Tetragonal TaPt2Ag from first principles

This crystal was modelled from HfPt2Ag (I4/mmm) by replacing Hf by Ta.

How was it computed?
Structure relaxed by r2SCAN in our DFT code. Relaxed separately: the hybrid HSE06 (our DFT code).

Computing times, on virtual CPUs of a shared AMD EPYC server
Method | k-points | One run
r2SCAN (our DFT code) | 14×14×14 | 70 s on 1 CPU
LAK (VASP) | 14×14×14 | not given
HSE06 (our DFT code) | 11×11×11 | 32 s on 8 CPUs
HSEsol (our DFT code) | 11×11×11 | 34 s on 8 CPUs
One run is the wall time to compute the 4-atom cell from scratch, at fixed geometry with those k-points, plus any analysis of its bands, orbitals and charges, which differs between methods.

The plasma energy is the unscreened one, from the bands' slopes on the Fermi surface, which was sampled on a fine grid of its own, and not on the k-mesh. It is not the plasmon's energy, which is shifted by transitions between bands. Among metals that have been measured, Drude fits to optical data mostly come within 10% of such values for simple and noble metals. They are up to about 40% lower for transition metals and their compounds, and lower still for strongly correlated ones. The mean over directions is a root mean square. Spin-orbit coupling can matter with Pt and Ta: in tests on metals with 5d elements, it lowered the plasma energy by 5% typically and 17% at most. The resistivity is only the part that phonons cause in a perfect, ordered crystal, by the Boltzmann equation with harmonic phonons and no thermal expansion. In tests, half of 74 compounds measured 1.1 to 2 times r2SCAN's value, or 1.2 to 2.1 times PBEsol's, in part from their defects. A quarter measured more, carbides often several times as much, and a few about a third less than was computed. Spin-orbit coupling is left out, and can matter with Pt or Ta: in tests with Ta, W, Re, Ir and Pt, leaving it out put the resistivity 4 to 36% low. The mean over directions is the inverse of the mean conductivity, and is near a polycrystal's value. HSE06 tends to make a metal's bands too wide and its moments too large, so a GGA is often nearer to measurement.

Where are the atoms?
The crystal is tetragonal (I4/mmm). Its primitive cell in POSCAR format:
TaPt2Ag
1.0
-2.0151 2.0151 3.9137
2.0151 -2.0151 3.9137
2.0151 2.0151 -3.9137
Ag Ta Pt
1 1 2
Direct
0.5 0.5 0
0 0 0
0.75 0.25 0.5
0.25 0.75 0.5

What is known of its stability?
At 0 K, r2SCAN finds no imaginary vibration in a supercell of 500 atoms.

What does the calculation predict?
Method | Formation energy (eV/atom) | Volume per atom (Å³) | Resistivity from phonons at 300 K (mean over directions), in μΩ cm | Drude plasma energy (mean over directions), in eV
r2SCAN | −0.431 | 15.89 | 34.7 | 2.64
HSE06 | −0.501 | 15.82 | n/a | n/a

It has no band gap in r2SCAN, and the states at the Fermi level are mainly Ta d and Pt d. It has none in HSE06 or HSEsol either.